Computed properties of Sc3TiIr4 (P4/mmm)

The starting structure is a calculated one from the Alexandria database (agm005917263).

How was it computed?
r2SCAN: meta-GGA DFT (our DFT code), gave the structure
PBEsol: plane-wave DFT (our DFT code), relaxed for itself

Computing times, on virtual CPUs of a shared Intel Xeon server
Method | k-points | One run
r2SCAN (our DFT code) | 12×12×3 | 3.1 min on 1 CPU
PBEsol (our DFT code) | 12×12×3 | 2.2 min on 1 CPU
SCAN (GPAW) | 12×12×3 | not given
HSE06 (our DFT code) | 10×10×3 | 2 min on 6 CPUs
PBEsol+DMFT (w2dynamics) | 12×12×4 | not given
One run is the wall time to compute the 8-atom cell from scratch, at fixed geometry with those k-points, plus any analysis of its bands, orbitals and charges, which differs between methods. DMFT's k-points and times are for primitive cells, which can have fewer atoms, and one run covers its bands and all the iterations of its loop.

The resistivity is only the part that phonons cause in a perfect, ordered crystal, by the Boltzmann equation with harmonic phonons and no thermal expansion. In tests, half of 74 compounds measured 1.1 to 2 times r2SCAN's value, or 1.2 to 2.1 times PBEsol's, in part from their defects. A quarter measured more, carbides often several times as much, and a few about a third less than was computed. Spin-orbit coupling is left out, and can matter with Ir: in tests with Ta, W, Re, Ir and Pt, leaving it out put the resistivity 4 to 36% low. The mean over directions is the inverse of the mean conductivity, and is near a polycrystal's value.

Where are the atoms?
data_Sc3TiIr4
_symmetry_space_group_name_H-M 'P4/mmm'
_symmetry_Int_Tables_number 123
_cell_length_a 3.094
_cell_length_b 3.094
_cell_length_c 13.55
_cell_angle_alpha 90
_cell_angle_beta 90
_cell_angle_gamma 90
loop_
_atom_site_label
_atom_site_fract_x
_atom_site_fract_y
_atom_site_fract_z
Sc1 0 0 0
Sc2 0 0 0.2509
Ti1 0 0 0.5
Ir1 0.5 0.5 0.1277
Ir2 0.5 0.5 0.3879

What does the calculation predict?
Formation energy (eV/atom): r2SCAN gives −1.072, PBEsol gives −0.950
Volume per atom (Å³): r2SCAN gives 16.22, PBEsol gives 15.85
Resistivity from phonons at 300 K (mean over directions), in μΩ cm: r2SCAN gives 13.8, PBEsol gives 13.6
Bulk modulus (GPa): PBEsol gives 189

It has no band gap in r2SCAN, and the states at the Fermi level are mainly Ir d and Ti d. It has none in HSE06 either. Dynamical mean-field theory (PBEsol+DMFT in w2dynamics; U = 3.7 eV and J = 0.57 eV on Ti d) describes the paramagnet at 600 K. Such results depend on U and J. The paramagnet is a Fermi liquid. It has a mass enhancement of 1.0 and no large unscreened d moment.

What is known of its stability?
At 0 K, r2SCAN finds no imaginary vibration in a supercell of 256 atoms.